Relaxed structures: Ga2Al6As5Sb3

One point defect at a time was put into Ga2Al6As5Sb3: Ga vacancy (next to 2 As and 2 Sb); As-on-Ga antisite (next to 2 As and 2 Sb); As vacancy (site 3 of 5). The perfect cell has 32 atoms. Its lattice was held, and the atoms relaxed.

Ga2Al6As5Sb3 (Cm), relaxed in r2SCAN:
{"group": "Cm", "cell": {"a": 27.138, "b": 4.148, "c": 7.182, "beta": 95.02}, "sites": [["Al", "2a", 0.0036, 0, 0.9822], ["Al", "2a", 0.1217, 0, 0.3556], ["Al", "2a", 0.1301, 0.5, 0.8896], ["Al", "2a", 0.2511, 0, 0.764], ["Al", "2a", 0.3718, 0, 0.1219], ["Al", "2a", 0.4944, 0, 0.5147], ["As", "2a", 0.0957, 0, 0.0204], ["As", "2a", 0.2219, 0.5, 0.9117], ["As", "2a", 0.3423, 0, 0.7827], ["As", "2a", 0.3453, 0.5, 0.2821], ["As", "2a", 0.4646, 0.5, 0.6578], ["Ga", "2a", 0.2545, 0.5, 0.2431], ["Ga", "2a", 0.3725, 0.5, 0.6288], ["Sb", "2a", 0.092, 0.5, 0.5379], ["Sb", "2a", 0.2193, 0, 0.4051], ["Sb", "2a", 0.4694, 0, 0.1523]]}

Ga2Al6As5Sb3 (Cm), relaxed in PBEsol:
{"group": "Cm", "cell": {"a": 27.082, "b": 4.142, "c": 7.163, "beta": 94.92}, "sites": [["Al", "2a", 0.0057, 0.5, 0.4852], ["Al", "2a", 0.1282, 0.5, 0.8783], ["Al", "2a", 0.2491, 0.5, 0.2363], ["Al", "2a", 0.3695, 0, 0.1099], ["Al", "2a", 0.3787, 0.5, 0.6448], ["Al", "2a", 0.4964, 0.5, 0.0187], ["As", "2a", 0.0357, 0, 0.3426], ["As", "2a", 0.1545, 0, 0.7172], ["As", "2a", 0.1577, 0.5, 0.2178], ["As", "2a", 0.2778, 0, 0.0874], ["As", "2a", 0.4043, 0.5, 0.9807], ["Ga", "2a", 0.1277, 0, 0.3711], ["Ga", "2a", 0.2454, 0, 0.7558], ["Sb", "2a", 0.0305, 0.5, 0.8479], ["Sb", "2a", 0.2811, 0.5, 0.595], ["Sb", "2a", 0.4081, 0, 0.4612]]}

Ga2Al6As5Sb3 (Cm), relaxed in r2SCAN+D4:
{"group": "Cm", "cell": {"a": 27.044, "b": 4.135, "c": 7.151, "beta": 94.95}, "sites": [["Al", "2a", 0.0057, 0.5, 0.4852], ["Al", "2a", 0.1282, 0.5, 0.8781], ["Al", "2a", 0.2489, 0.5, 0.2358], ["Al", "2a", 0.3698, 0, 0.1103], ["Al", "2a", 0.3784, 0.5, 0.6445], ["Al", "2a", 0.4964, 0.5, 0.0181], ["As", "2a", 0.0355, 0, 0.3423], ["As", "2a", 0.1546, 0, 0.7178], ["As", "2a", 0.1577, 0.5, 0.2174], ["As", "2a", 0.2781, 0, 0.0882], ["As", "2a", 0.4043, 0.5, 0.98], ["Ga", "2a", 0.1276, 0, 0.3712], ["Ga", "2a", 0.2454, 0, 0.7566], ["Sb", "2a", 0.0306, 0.5, 0.8479], ["Sb", "2a", 0.2808, 0.5, 0.5947], ["Sb", "2a", 0.4081, 0, 0.4619]]}

A neutral Ga vacancy (next to 2 As and 2 Sb) in Ga2Al6As5Sb3 (Cm), 32-atom cell, relaxed in r2SCAN:
31
Lattice="0 8.296 0 0.63 -4.148 -7.1542 -13.569 -2.074 -0.0021" pbc="T T T"
As -10.371 -2.088 -7.024
As -10.354 2.092 -7.032
Al -3.03 -2.13 -6.213
Al -3.016 2.102 -6.22
Sb -0.358 -2.092 -6.033
Sb -0.347 2.082 -6.045
Ga -6.227 0.004 -5.392
As -3.77 -0.01 -5.098
As -3.897 4.124 -5.043
Al -9.752 2.131 -4.655
Al -9.761 -2.107 -4.646
Sb -7.106 -2.328 -4.373
Sb -7.086 2.348 -4.375
Al 0.192 2.077 -3.475
Al 0.145 6.223 -3.455
Sb -10.7 0.015 -3.392
Sb -10.77 4.153 -3.33
Ga -3.24 -0.001 -2.617
Ga -3.237 4.137 -2.635
As -0.731 0.012 -2.432
As -0.724 4.138 -2.434
Al -6.62 2.076 -1.713
Al -6.621 6.23 -1.715
As -4.151 2.07 -1.507
As -4.147 6.215 -1.515
Al -9.95 0.008 -0.848
Al -9.979 4.146 -0.799
As -7.505 0.006 -0.655
As -7.499 4.152 -0.636
Al -13.474 -2.073 -0.104
Al -13.5 2.065 -0.098

A neutral Ga vacancy (next to 2 As and 2 Sb) in Ga2Al6As5Sb3 (Cm), 32-atom cell, relaxed in PBEsol:
31
Lattice="0 8.2836 0 0.622 -4.1418 -7.1356 -13.5408 -2.0709 -0.0148" pbc="T T T"
As -10.361 -2.093 -7.015
As -10.335 2.09 -7.024
Al -3.059 -2.139 -6.198
Al -3.04 2.117 -6.202
Sb -0.386 -2.095 -6.02
Sb -0.368 2.082 -6.027
Ga -6.237 0.006 -5.367
As -3.775 -0.007 -5.085
As -3.997 4.121 -5.029
Al -9.699 2.132 -4.655
Al -9.711 -2.112 -4.647
Sb -7.05 -2.399 -4.409
Sb -7.03 2.425 -4.416
Al 0.218 2.076 -3.467
Sb -10.641 0.015 -3.387
Al 0.144 6.215 -3.45
Sb -10.743 4.144 -3.329
Ga -3.244 0.002 -2.612
Ga -3.247 4.132 -2.643
As -0.735 0.018 -2.432
As -0.735 4.131 -2.437
Al -6.63 2.055 -1.732
Al -6.627 6.234 -1.729
As -4.157 2.07 -1.513
As -4.148 6.206 -1.519
Al -9.898 0.006 -0.842
Al -9.952 4.134 -0.801
As -7.457 0.004 -0.551
As -7.477 4.143 -0.642
Al -13.441 -2.071 -0.124
Al -13.48 2.061 -0.117

A neutral As-on-Ga antisite (next to 2 As and 2 Sb) in Ga2Al6As5Sb3 (Cm), 32-atom cell, spin-polarized, relaxed in r2SCAN:
32
Lattice="0 8.296 0 0.63 -4.148 -7.1542 -13.569 -2.074 -0.0021" pbc="T T T"
As -10.331 -2.084 -7.029
As -10.367 2.084 -7.045
Al -2.91 -2.086 -6.188
Al -2.934 2.089 -6.201
Sb -0.317 2.07 -6.078
Sb -0.281 -2.07 -6.036
As -6.11 -4.151 -5.6
Ga -6.169 -0.001 -5.417
As -3.743 0.001 -5.077
As -3.593 4.149 -4.948
Al -9.861 -2.098 -4.637
Al -9.877 2.098 -4.65
Sb -7.238 -2.099 -4.269
Sb -7.249 2.095 -4.27
Al 0.108 2.077 -3.493
Sb -10.836 0 -3.408
Al 0.145 6.219 -3.443
Sb -10.787 4.148 -3.308
Ga -3.237 0 -2.592
Ga -3.175 4.149 -2.497
As -0.756 0.005 -2.436
As -0.702 4.142 -2.386
Al -6.601 2.107 -1.712
Al -6.603 6.188 -1.715
As -4.147 2.063 -1.463
As -4.156 6.234 -1.473
As -7.629 -0.002 -1.008
Al -10.043 -0.002 -0.907
Al -9.973 4.151 -0.797
As -7.499 4.149 -0.627
Al -13.475 -2.072 -0.121
Al -13.423 2.073 -0.089

A neutral As-on-Ga antisite (next to 2 As and 2 Sb) in Ga2Al6As5Sb3 (Cm), 32-atom cell, spin-polarized, relaxed in PBEsol:
32
Lattice="0 8.2836 0 0.622 -4.1418 -7.1356 -13.5408 -2.0709 -0.0148" pbc="T T T"
As -10.324 -2.08 -7.025
As -10.347 2.08 -7.036
Al -2.921 -2.076 -6.22
Al -2.939 2.077 -6.231
Sb -0.319 2.07 -6.063
Sb -0.291 -2.07 -6.028
As -6.144 -4.142 -5.527
Ga -6.138 0.001 -5.401
As -3.72 0 -5.09
As -3.627 4.142 -5.007
Al -9.86 -2.088 -4.631
Al -9.87 2.09 -4.64
Sb -7.247 -2.051 -4.228
Sb -7.253 2.051 -4.23
Al 0.105 2.073 -3.478
Sb -10.811 0.001 -3.382
Al 0.139 6.211 -3.438
Sb -10.768 4.142 -3.303
Ga -3.238 -0.001 -2.614
Ga -3.201 4.142 -2.541
As -0.762 0.003 -2.436
As -0.728 4.139 -2.405
Al -6.564 2.112 -1.69
Al -6.567 6.168 -1.691
As -4.118 2.063 -1.502
As -4.126 6.221 -1.51
Al -9.995 -0.002 -0.887
As -7.553 -0.002 -0.915
Al -9.947 4.143 -0.798
As -7.479 4.141 -0.614
Al -13.444 -2.068 -0.143
Al -13.412 2.069 -0.12

A neutral As vacancy (site 3 of 5) in Ga2Al6As5Sb3 (Cm), 32-atom cell, spin-polarized, relaxed in r2SCAN:
31
Lattice="0 8.296 0 0.63 -4.148 -7.1542 -13.569 -2.074 -0.0021" pbc="T T T"
As -10.217 -1.841 -7.087
As -10.311 2.158 -6.996
Al -2.964 2.022 -6.283
Al -2.883 -2.087 -6.241
Sb -0.209 -2.021 -6.067
Sb -0.322 2.098 -6.066
Ga -6.303 -0.037 -5.666
Ga -6.179 -4.103 -5.339
As -3.828 -0.04 -5.153
As -3.73 4.125 -5.122
Al -9.86 -2.025 -4.673
Al -9.893 2.127 -4.582
Sb -7.255 2.051 -4.292
Sb -7.266 -2.03 -4.215
Al 0.119 2.076 -3.463
Al 0.196 6.231 -3.45
Sb -10.803 0.024 -3.307
Sb -10.721 4.228 -3.271
Ga -3.298 -0.116 -2.656
Ga -3.252 4.151 -2.637
As -0.772 -0.021 -2.439
As -0.75 4.168 -2.432
Al -6.462 1.648 -1.841
Al -6.944 5.986 -1.552
As -4.093 2.021 -1.529
As -4.356 6.118 -1.513
Al -10.013 0.126 -0.771
Al -9.567 4.431 -0.835
As -7.549 -0.082 -0.548
Al -13.437 -2.065 -0.131
Al -13.367 2.161 -0.141

A neutral As vacancy (site 3 of 5) in Ga2Al6As5Sb3 (Cm), 32-atom cell, spin-polarized, relaxed in PBEsol:
31
Lattice="0 8.2836 0 0.622 -4.1418 -7.1356 -13.5408 -2.0709 -0.0148" pbc="T T T"
As -10.185 -1.815 -7.091
As -10.281 2.14 -6.991
Al -2.969 2.019 -6.278
Al -2.865 -2.082 -6.231
Sb -0.183 -2.019 -6.052
Sb -0.328 2.092 -6.052
Ga -6.322 -0.051 -5.714
Ga -6.177 -4.093 -5.315
As -3.849 -0.043 -5.16
As -3.723 4.121 -5.112
Al -9.862 -2.035 -4.674
Al -9.89 2.121 -4.571
Sb -7.248 2.03 -4.3
Sb -7.269 -2.014 -4.208
Al 0.108 2.069 -3.451
Al 0.206 6.219 -3.432
Sb -10.788 0.013 -3.297
Sb -10.68 4.219 -3.232
Ga -3.323 -0.115 -2.665
Ga -3.251 4.15 -2.635
As -0.795 -0.027 -2.441
As -0.756 4.161 -2.425
Al -6.472 1.681 -1.822
Al -6.938 5.978 -1.551
As -4.085 2.024 -1.534
As -4.364 6.113 -1.523
Al -9.994 0.128 -0.764
Al -9.462 4.426 -0.813
As -7.533 -0.083 -0.538
Al -13.4 -2.073 -0.157
Al -13.321 2.164 -0.159

A neutral As vacancy (site 3 of 5) in Ga2Al6As5Sb3 (Cm), 32-atom cell, spin-polarized, relaxed in r2SCAN+D4:
31
Lattice="0 8.2694 0 0.623 -4.1347 -7.1234 -13.5222 -2.0673 -0.0112" pbc="T T T"
As -10.176 -1.823 -7.071
As -10.276 2.149 -6.979
Al -2.959 2.015 -6.257
Al -2.871 -2.08 -6.215
Sb -0.205 -2.011 -6.045
Sb -0.325 2.091 -6.042
Ga -6.283 -0.041 -5.659
Ga -6.162 -4.09 -5.316
As -3.819 -0.042 -5.133
As -3.718 4.112 -5.1
Al -9.83 -2.016 -4.663
Al -9.864 2.118 -4.571
Sb -7.233 2.039 -4.279
Sb -7.243 -2.02 -4.199
Al 0.109 2.068 -3.447
Al 0.193 6.211 -3.435
Sb -10.773 0.023 -3.298
Sb -10.684 4.216 -3.263
Ga -3.3 -0.12 -2.644
Ga -3.244 4.138 -2.625
As -0.782 -0.024 -2.43
As -0.752 4.156 -2.422
Al -6.446 1.649 -1.83
As -4.081 2.016 -1.523
Al -6.934 5.954 -1.541
As -4.352 6.094 -1.506
Al -9.978 0.129 -0.772
Al -9.509 4.425 -0.844
As -7.523 -0.085 -0.546
Al -13.31 2.159 -0.153
Al -13.387 -2.06 -0.143
